Crystal record: La4As2TeS (Imma)

The starting structure is a calculated one from the Alexandria database (agm004826873).

r2SCAN: meta-GGA DFT, gave the structure
HSE06: hybrid DFT, at the r2SCAN geometry
PBEsol: plane-wave DFT, relaxed for itself

Computing times, on virtual CPUs of a shared AMD EPYC server
Method | k-points | One run
r2SCAN | 5×5×5 | 2 min on 2 CPUs
PBEsol | 5×5×5 | 2 min on 1 CPU
HSE06 | 5×5×5 | 3.4 min on 16 CPUs
HISS | 5×5×5 | 53 s on 16 CPUs
One run is the wall time to compute the 16-atom cell from scratch, at fixed geometry with those k-points, plus any analysis of its bands, orbitals and charges, which differs between methods.

The formation energy's elemental references include the S8 molecule. HSE06 tends to make a metal's bands too wide and its moments too large, so a GGA is often nearer to measurement. The density of states is a broadened average over interpolated bands, and can be 20% or more from the value at the Fermi level itself.

The crystal is orthorhombic (Imma). Its primitive cell in POSCAR format:
La4As2TeS
1.0
-4.3676 4.41 6.2073
4.3676 -4.41 6.2073
4.3676 4.41 -6.2073
S As Te La
2 4 2 8
Direct
0 0.5 0.5
0.5 0.5 0
0.5 0 0.5
0 0 0
0 0.5 0
0 0 0.5
0.5 0 0
0.5 0.5 0.5
0.7669 0.2501 0.5168
0.2331 0.7499 0.4832
0.2334 0.2501 0.9832
0.7666 0.7499 0.0168
0.7583 0.2577 0.9994
0.2417 0.7423 0.0006
0.7583 0.7589 0.5006
0.2417 0.2411 0.4994

Property | Method and value
Formation energy (eV/atom) | r2SCAN gives −2.011, PBEsol gives −1.740
Volume per atom (Å³) | r2SCAN gives 29.89, PBEsol gives 28.60
Bulk modulus (GPa) | PBEsol gives 72
Density of states within 0.4 eV of E_F (states/eV per atom) | r2SCAN gives 0.40, HSE06 gives 0.33, PBEsol gives 0.41
Shear modulus (GPa) | PBEsol gives 39
Debye temperature from elasticity (K) | PBEsol gives 269

It has no band gap in r2SCAN. It has none in HSE06 or HISS either.

At 0 K, PBEsol finds no imaginary vibration at the zone centre.